Relaxed structures: Ca2SnO4

Hydrostatic pressure was applied to Ca2SnO4. The atoms and the lattice relaxed at each pressure.

Ca2SnO4 (Pbam), relaxed in BLYP (VASP):
{"group": "Pbam", "cell": {"a": 5.826, "b": 9.963, "c": 3.333}, "sites": [["Ca", "4g", 0.069, 0.3186, 0], ["O", "4g", 0.2308, 0.047, 0], ["O", "4h", 0.1364, 0.8069, 0.5], ["Sn", "2b", 0, 0, 0.5]]}

Ca2SnO4 (Pbam), at 3 GPa, relaxed in r2SCAN (our DFT code):
{"group": "Pbam", "cell": {"a": 5.709, "b": 9.622, "c": 3.247}, "sites": [["Ca", "4g", 0.0707, 0.3186, 0], ["O", "4g", 0.2282, 0.0485, 0], ["O", "4h", 0.1359, 0.8062, 0.5], ["Sn", "2b", 0, 0, 0.5]]}

Ca2SnO4 (Pbam), at 3 GPa, relaxed in PBEsol (our DFT code):
{"group": "Pbam", "cell": {"a": 5.693, "b": 9.569, "c": 3.244}, "sites": [["Ca", "4g", 0.0716, 0.3186, 0], ["O", "4g", 0.2302, 0.0487, 0], ["O", "4h", 0.1364, 0.8044, 0.5], ["Sn", "2b", 0, 0, 0.5]]}

Ca2SnO4 (Pbam), at 3 GPa, relaxed in vdW-DF3-opt1 (Quantum ESPRESSO):
{"group": "Pbam", "cell": {"a": 5.703, "b": 9.565, "c": 3.253}, "sites": [["Ca", "4g", 0.072, 0.3186, 0], ["O", "4g", 0.2308, 0.049, 0], ["O", "4h", 0.1365, 0.8037, 0.5], ["Sn", "2b", 0, 0, 0.5]]}

Ca2SnO4 (Pbam), at 3 GPa, relaxed in HSE06 (our DFT code):
{"group": "Pbam", "cell": {"a": 5.7, "b": 9.649, "c": 3.241}, "sites": [["Ca", "4g", 0.0702, 0.3187, 0], ["O", "4g", 0.2277, 0.0478, 0], ["O", "4h", 0.1355, 0.8071, 0.5], ["Sn", "2b", 0, 0, 0.5]]}

Ca2SnO4 (Pbam), at 3 GPa, relaxed in LDA (SIESTA):
{"group": "Pbam", "cell": {"a": 5.659, "b": 9.425, "c": 3.239}, "sites": [["Ca", "4g", 0.0731, 0.3181, 0], ["O", "4g", 0.2311, 0.0497, 0], ["O", "4h", 0.138, 0.8016, 0.5], ["Sn", "2b", 0, 0, 0.5]]}

Ca2SnO4 (Pbam), at 6 GPa, relaxed in r2SCAN (our DFT code):
{"group": "Pbam", "cell": {"a": 5.677, "b": 9.537, "c": 3.229}, "sites": [["Ca", "4g", 0.071, 0.3189, 0], ["O", "4g", 0.229, 0.0487, 0], ["O", "4h", 0.1361, 0.8052, 0.5], ["Sn", "2b", 0, 0, 0.5]]}

Ca2SnO4 (Pbam), at 6 GPa, relaxed in PBEsol (our DFT code):
{"group": "Pbam", "cell": {"a": 5.66, "b": 9.479, "c": 3.226}, "sites": [["Ca", "4g", 0.072, 0.3188, 0], ["O", "4g", 0.2309, 0.0489, 0], ["O", "4h", 0.1367, 0.8033, 0.5], ["Sn", "2b", 0, 0, 0.5]]}

Ca2SnO4 (Pbam), at 6 GPa, relaxed in vdW-DF3-opt1 (Quantum ESPRESSO):
{"group": "Pbam", "cell": {"a": 5.671, "b": 9.477, "c": 3.235}, "sites": [["Ca", "4g", 0.0725, 0.3189, 0], ["O", "4g", 0.2314, 0.0492, 0], ["O", "4h", 0.1367, 0.8027, 0.5], ["Sn", "2b", 0, 0, 0.5]]}

Ca2SnO4 (Pbam), at 6 GPa, relaxed in HSE06 (our DFT code):
{"group": "Pbam", "cell": {"a": 5.668, "b": 9.563, "c": 3.223}, "sites": [["Ca", "4g", 0.0705, 0.3189, 0], ["O", "4g", 0.2285, 0.048, 0], ["O", "4h", 0.1358, 0.8061, 0.5], ["Sn", "2b", 0, 0, 0.5]]}

Ca2SnO4 (Pbam), at 6 GPa, relaxed in LDA (SIESTA):
{"group": "Pbam", "cell": {"a": 5.63, "b": 9.343, "c": 3.222}, "sites": [["Ca", "4g", 0.0734, 0.3184, 0], ["O", "4g", 0.2317, 0.0499, 0], ["O", "4h", 0.1383, 0.8006, 0.5], ["Sn", "2b", 0, 0, 0.5]]}

Ca2SnO4 (Pbam), at 9 GPa, relaxed in r2SCAN (our DFT code):
{"group": "Pbam", "cell": {"a": 5.648, "b": 9.459, "c": 3.213}, "sites": [["Ca", "4g", 0.0714, 0.3192, 0], ["O", "4g", 0.2296, 0.0489, 0], ["O", "4h", 0.1363, 0.8042, 0.5], ["Sn", "2b", 0, 0, 0.5]]}

Ca2SnO4 (Pbam), at 9 GPa, relaxed in PBEsol (our DFT code):
{"group": "Pbam", "cell": {"a": 5.631, "b": 9.397, "c": 3.21}, "sites": [["Ca", "4g", 0.0725, 0.319, 0], ["O", "4g", 0.2314, 0.0492, 0], ["O", "4h", 0.1369, 0.8023, 0.5], ["Sn", "2b", 0, 0, 0.5]]}

Ca2SnO4 (Pbam), at 9 GPa, relaxed in vdW-DF3-opt1 (Quantum ESPRESSO):
{"group": "Pbam", "cell": {"a": 5.642, "b": 9.396, "c": 3.218}, "sites": [["Ca", "4g", 0.0729, 0.3191, 0], ["O", "4g", 0.232, 0.0494, 0], ["O", "4h", 0.137, 0.8017, 0.5], ["Sn", "2b", 0, 0, 0.5]]}

Ca2SnO4 (Pbam), at 9 GPa, relaxed in HSE06 (our DFT code):
{"group": "Pbam", "cell": {"a": 5.639, "b": 9.483, "c": 3.207}, "sites": [["Ca", "4g", 0.0708, 0.3192, 0], ["O", "4g", 0.2292, 0.0482, 0], ["O", "4h", 0.1361, 0.8051, 0.5], ["Sn", "2b", 0, 0, 0.5]]}

Ca2SnO4 (Pbam), at 9 GPa, relaxed in LDA (SIESTA):
{"group": "Pbam", "cell": {"a": 5.602, "b": 9.266, "c": 3.207}, "sites": [["Ca", "4g", 0.0739, 0.3186, 0], ["O", "4g", 0.2322, 0.0502, 0], ["O", "4h", 0.1385, 0.7996, 0.5], ["Sn", "2b", 0, 0, 0.5]]}

Ca2SnO4 (Pbam), at 12 GPa, relaxed in r2SCAN (our DFT code):
{"group": "Pbam", "cell": {"a": 5.622, "b": 9.385, "c": 3.198}, "sites": [["Ca", "4g", 0.0718, 0.3194, 0], ["O", "4g", 0.2301, 0.0491, 0], ["O", "4h", 0.1366, 0.8033, 0.5], ["Sn", "2b", 0, 0, 0.5]]}

Ca2SnO4 (Pbam), at 12 GPa, relaxed in PBEsol (our DFT code):
{"group": "Pbam", "cell": {"a": 5.605, "b": 9.32, "c": 3.194}, "sites": [["Ca", "4g", 0.0729, 0.3192, 0], ["O", "4g", 0.2319, 0.0495, 0], ["O", "4h", 0.1372, 0.8014, 0.5], ["Sn", "2b", 0, 0, 0.5]]}

Ca2SnO4 (Pbam), at 12 GPa, relaxed in vdW-DF3-opt1 (Quantum ESPRESSO):
{"group": "Pbam", "cell": {"a": 5.616, "b": 9.321, "c": 3.203}, "sites": [["Ca", "4g", 0.0734, 0.3193, 0], ["O", "4g", 0.2324, 0.0497, 0], ["O", "4h", 0.1372, 0.8008, 0.5], ["Sn", "2b", 0, 0, 0.5]]}

Ca2SnO4 (Pbam), at 12 GPa, relaxed in BLYP (VASP):
{"group": "Pbam", "cell": {"a": 5.687, "b": 9.576, "c": 3.253}, "sites": [["Ca", "4g", 0.071, 0.3194, 0], ["O", "4g", 0.2335, 0.048, 0], ["O", "4h", 0.137, 0.8028, 0.5], ["Sn", "2b", 0, 0, 0.5]]}

Ca2SnO4 (Pbam), at 12 GPa, relaxed in r2SCAN+D3(BJ)-ATM (our DFT code):
{"group": "Pbam", "cell": {"a": 5.611, "b": 9.355, "c": 3.192}, "sites": [["Ca", "4g", 0.0719, 0.3194, 0], ["O", "4g", 0.2303, 0.0492, 0], ["O", "4h", 0.1367, 0.803, 0.5], ["Sn", "2b", 0, 0, 0.5]]}

Ca2SnO4 (Pbam), at 12 GPa, relaxed in HSE06 (our DFT code):
{"group": "Pbam", "cell": {"a": 5.612, "b": 9.408, "c": 3.192}, "sites": [["Ca", "4g", 0.0712, 0.3193, 0], ["O", "4g", 0.2297, 0.0485, 0], ["O", "4h", 0.1363, 0.8042, 0.5], ["Sn", "2b", 0, 0, 0.5]]}

Ca2SnO4 (Pbam), at 12 GPa, relaxed in LDA (SIESTA):
{"group": "Pbam", "cell": {"a": 5.576, "b": 9.195, "c": 3.193}, "sites": [["Ca", "4g", 0.0743, 0.3188, 0], ["O", "4g", 0.2326, 0.0504, 0], ["O", "4h", 0.1388, 0.7987, 0.5], ["Sn", "2b", 0, 0, 0.5]]}
